Relaxed structures: Na2Te2O7

In Na2Te2O7, one O atom in 28 (3-fold site) was replaced by N or Cl. All runs used one cell of 44 atoms, in which the atoms and the lattice relaxed.

Na2Te2O7 (Imma), relaxed in r2SCAN+D3(BJ)-ATM:
{"group": "Imma", "cell": {"a": 7.235, "b": 10.101, "c": 7.431}, "sites": [["Na", "4a", 0, 0, 0], ["Na", "4d", 0.25, 0.25, 0.75], ["O", "4e", 0, 0.25, 0.1589], ["O", "8h", 0, 0.0815, 0.7193], ["O", "16j", 0.2071, 0.1207, 0.4316], ["Te", "4b", 0, 0, 0.5], ["Te", "4c", 0.25, 0.25, 0.25]]}

N substituting for O (3-fold site) in Na2Te2O7 (Imma), 1 in 28, spin-polarized, relaxed in r2SCAN:
44
Lattice="7.2625 0.0054 0.0022 -0.0023 -0.0082 -7.4775 0.0076 10.1383 0.0111" pbc="T T T"
Te 3.628 0.008 -7.452
Na 7.256 0.017 -7.445
O 2.148 6.328 -6.999
O 5.123 6.312 -6.969
O 2.119 8.945 -6.912
O 5.147 8.93 -6.935
O 7.26 7.583 -6.285
O 3.615 4.254 -5.865
O 3.641 0.83 -5.82
Na 1.828 2.563 -5.675
Na 5.444 2.544 -5.606
Te 1.814 7.589 -5.606
Te 5.449 7.602 -5.602
O 7.233 4.244 -5.407
O 0.022 0.856 -5.321
O 3.633 7.618 -4.926
O 1.533 6.222 -4.305
O 5.763 6.292 -4.255
O 1.444 8.829 -4.217
O 5.763 8.915 -4.243
Te 0.004 5.046 -3.771
Na 3.639 5.032 -3.74
Na 3.681 10.074 -3.737
Te 7.252 10.125 -3.69
O 1.464 3.761 -3.291
N 1.595 1.103 -3.181
O 5.734 1.205 -3.178
O 5.781 3.831 -3.233
O 3.645 2.633 -2.499
O 0.037 5.869 -2.14
O 7.251 9.284 -2.057
Na 1.819 7.597 -1.866
Te 1.814 2.549 -1.848
Te 5.451 2.552 -1.85
Na 5.455 7.591 -1.848
O 3.644 5.906 -1.652
O 3.627 9.326 -1.593
O 7.253 2.563 -1.151
O 2.139 1.255 -0.472
O 5.12 1.254 -0.488
O 2.106 3.892 -0.536
O 5.148 3.882 -0.512
Te 3.639 5.091 -0.016
Na 7.258 5.095 -0.017

N substituting for O (3-fold site) in Na2Te2O7 (Imma), 1 in 28, spin-polarized, relaxed in PBEsol:
44
Lattice="7.2996 0.0002 -0.0041 0.0042 -0.001 -7.5048 0.0003 10.1765 0.0014" pbc="T T T"
Te 3.653 0.01 -7.487
Na 7.302 0.022 -7.479
O 5.159 6.336 -7.016
O 2.148 6.352 -7.043
O 2.118 8.98 -6.963
O 5.185 8.965 -6.988
O 7.297 7.61 -6.338
O 3.634 4.27 -5.891
O 3.666 0.837 -5.847
Na 1.849 2.575 -5.684
Na 5.472 2.561 -5.634
Te 1.823 7.622 -5.634
Te 5.478 7.634 -5.634
O 7.268 4.262 -5.437
O 0.029 0.872 -5.341
O 3.653 7.656 -4.936
O 1.553 6.253 -4.31
O 5.783 6.324 -4.262
O 5.787 8.961 -4.265
O 1.462 8.871 -4.228
Te 0.003 5.072 -3.787
Na 3.657 5.053 -3.76
Na 3.69 10.12 -3.764
Te 7.294 10.17 -3.71
O 1.481 3.786 -3.319
O 5.8 3.842 -3.268
N 1.608 1.117 -3.23
O 5.754 1.203 -3.207
O 3.662 2.636 -2.537
O 0.035 5.898 -2.147
O 7.286 9.31 -2.073
Te 1.817 2.546 -1.87
Te 5.476 2.558 -1.865
Na 1.826 7.624 -1.88
Na 5.475 7.612 -1.861
O 3.656 5.926 -1.666
O 3.641 9.351 -1.616
O 7.287 2.566 -1.148
O 2.139 1.25 -0.469
O 5.154 1.256 -0.483
O 2.106 3.894 -0.536
O 5.182 3.894 -0.509
Te 3.65 5.102 -0.024
Na 7.294 5.104 -0.028

N substituting for O (3-fold site) in Na2Te2O7 (Imma), 1 in 28, spin-polarized, relaxed in r2SCAN+D3(BJ)-ATM:
44
Lattice="7.2461 0.0055 0.0019 -0.002 -0.0083 -7.4473 0.0077 10.1128 0.0113" pbc="T T T"
Te 3.62 0.011 -7.418
Na 7.24 0.022 -7.412
O 2.143 6.317 -6.979
O 5.112 6.299 -6.949
O 2.11 8.927 -6.883
O 5.139 8.912 -6.907
O 7.244 7.563 -6.263
O 3.634 0.829 -5.786
O 3.607 4.244 -5.84
Na 1.824 2.557 -5.65
Na 5.431 2.537 -5.583
Te 1.81 7.569 -5.583
Te 5.437 7.583 -5.579
O 7.217 4.232 -5.396
O 0.024 0.854 -5.301
O 3.625 7.601 -4.903
O 1.534 6.201 -4.288
O 5.746 6.271 -4.237
O 1.44 8.801 -4.191
O 5.75 8.889 -4.218
Te 0.004 5.031 -3.76
Na 3.631 5.015 -3.728
Na 3.674 10.043 -3.719
Te 7.236 10.097 -3.671
O 1.46 3.746 -3.287
N 1.595 1.094 -3.167
O 5.717 1.197 -3.165
O 5.768 3.817 -3.228
O 3.636 2.63 -2.491
O 0.038 5.854 -2.13
O 7.235 9.259 -2.037
Na 1.815 7.577 -1.859
Te 1.81 2.542 -1.84
Te 5.439 2.545 -1.843
Na 5.442 7.571 -1.841
O 3.637 5.893 -1.656
O 3.617 9.304 -1.588
O 7.237 2.555 -1.143
O 2.134 1.256 -0.461
O 5.109 1.254 -0.478
O 2.097 3.888 -0.536
O 5.14 3.877 -0.51
Te 3.63 5.08 -0.02
Na 7.242 5.086 -0.021

Cl substituting for O (3-fold site) in Na2Te2O7 (Imma), 1 in 28, relaxed in r2SCAN:
44
Lattice="7.3461 0.1023 0.099 -0.1015 -0.1193 -7.5586 0.1425 10.3784 0.1621" pbc="T T T"
Te 3.713 5.166 -7.393
Na 7.304 5.269 -7.355
Te 3.724 10.304 -7.321
O 2.222 6.445 -6.937
O 5.195 6.421 -6.917
O 2.148 9.092 -6.84
O 5.232 9.052 -6.822
O 7.345 7.728 -6.146
O 3.605 0.684 -5.814
Na 1.92 2.775 -5.761
O 3.702 4.374 -5.74
Te 1.834 7.71 -5.56
Na 5.485 2.583 -5.519
Te 5.505 7.699 -5.518
O 7.029 0.681 -5.408
O 0.103 4.291 -5.322
O 3.671 7.756 -4.86
O 1.552 6.369 -4.233
O 5.802 6.361 -4.208
O 1.408 8.961 -4.174
O 5.796 8.955 -4.033
Te 0.038 5.156 -3.698
Cl 1.706 1.258 -3.57
Na 3.729 5.17 -3.607
Na 3.815 10.002 -3.621
Te 7.178 10.245 -3.618
O 5.778 1.292 -3.161
O 5.961 3.963 -3.086
O 1.57 4.089 -3.042
O 3.748 2.852 -2.361
O 7.305 6.167 -1.997
O 7.379 9.59 -1.923
Na 1.857 7.716 -1.755
Te 5.563 2.652 -1.734
Te 1.933 2.818 -1.629
Na 5.549 7.784 -1.624
O 3.768 6.049 -1.499
O 3.805 9.587 -1.399
O 0.04 2.507 -1.14
O 2.242 1.339 -0.401
O 5.179 1.293 -0.423
O 5.251 3.986 -0.332
O 2.2 4.087 -0.253
Na 0.012 0.034 -0.089

Cl substituting for O (3-fold site) in Na2Te2O7 (Imma), 1 in 28, relaxed in PBEsol:
44
Lattice="7.383 0.1011 0.0985 -0.1012 -0.117 -7.5819 0.1412 10.4144 0.1588" pbc="T T T"
Te 3.729 5.188 -7.427
Na 7.337 5.284 -7.383
Te 3.738 10.347 -7.344
O 2.221 6.468 -6.976
O 5.226 6.452 -6.964
O 2.15 9.128 -6.879
O 5.268 9.103 -6.846
O 7.383 7.758 -6.185
O 3.603 0.705 -5.828
Na 1.935 2.791 -5.773
O 3.724 4.386 -5.769
Te 1.843 7.739 -5.578
Na 5.522 2.601 -5.535
Te 5.532 7.727 -5.538
O 7.073 0.694 -5.411
O 0.104 4.302 -5.35
O 3.688 7.784 -4.858
O 1.568 6.39 -4.233
O 5.819 6.372 -4.217
O 1.431 9 -4.173
O 5.821 8.978 -4.024
Te 0.037 5.168 -3.717
Cl 1.721 1.258 -3.573
Na 3.745 5.188 -3.628
Na 3.85 10.055 -3.634
Te 7.217 10.276 -3.622
O 5.792 1.284 -3.171
O 5.977 3.959 -3.129
O 1.589 4.087 -3.08
O 3.76 2.856 -2.39
O 7.339 6.172 -2.004
O 7.425 9.617 -1.92
Na 1.862 7.737 -1.768
Te 5.589 2.66 -1.742
Te 1.939 2.824 -1.64
Na 5.575 7.804 -1.638
O 3.778 6.075 -1.517
O 3.829 9.629 -1.408
O 0.043 2.517 -1.134
O 2.234 1.345 -0.396
O 5.213 1.313 -0.395
O 5.292 4.011 -0.338
O 2.197 4.103 -0.255
Na 0.01 0.033 -0.077

Cl substituting for O (3-fold site) in Na2Te2O7 (Imma), 1 in 28, relaxed in r2SCAN+D3(BJ)-ATM:
44
Lattice="7.3291 0.0998 0.0963 -0.099 -0.1176 -7.5272 0.139 10.3511 0.1594" pbc="T T T"
Te 3.704 5.153 -7.368
Na 7.288 5.256 -7.332
Te 3.714 10.277 -7.291
O 2.217 6.433 -6.918
O 5.185 6.405 -6.897
O 5.223 9.032 -6.799
O 2.138 9.075 -6.813
O 7.328 7.705 -6.127
O 3.602 0.684 -5.781
Na 1.911 2.768 -5.737
O 3.693 4.363 -5.715
Na 5.471 2.578 -5.498
Te 1.829 7.69 -5.538
Te 5.492 7.679 -5.498
O 7.018 0.679 -5.39
O 0.099 4.279 -5.312
O 3.662 7.737 -4.839
O 1.552 6.348 -4.217
O 5.785 6.34 -4.191
O 1.405 8.935 -4.15
O 5.784 8.928 -4.013
Te 0.037 5.141 -3.687
Cl 1.71 1.251 -3.559
Na 3.718 5.155 -3.596
Na 3.808 9.971 -3.606
Te 7.162 10.218 -3.602
O 5.759 1.283 -3.152
O 5.946 3.947 -3.082
O 1.565 4.074 -3.04
O 3.738 2.844 -2.357
O 7.289 6.149 -1.988
O 7.361 9.565 -1.907
Te 5.549 2.643 -1.729
Na 1.856 7.701 -1.749
Te 1.926 2.809 -1.624
Na 5.537 7.763 -1.622
O 3.758 6.033 -1.505
O 3.79 9.559 -1.399
O 0.037 2.497 -1.133
O 2.235 1.336 -0.392
O 5.166 1.289 -0.418
O 5.241 3.976 -0.332
O 2.189 4.08 -0.253
Na 0.014 0.037 -0.086
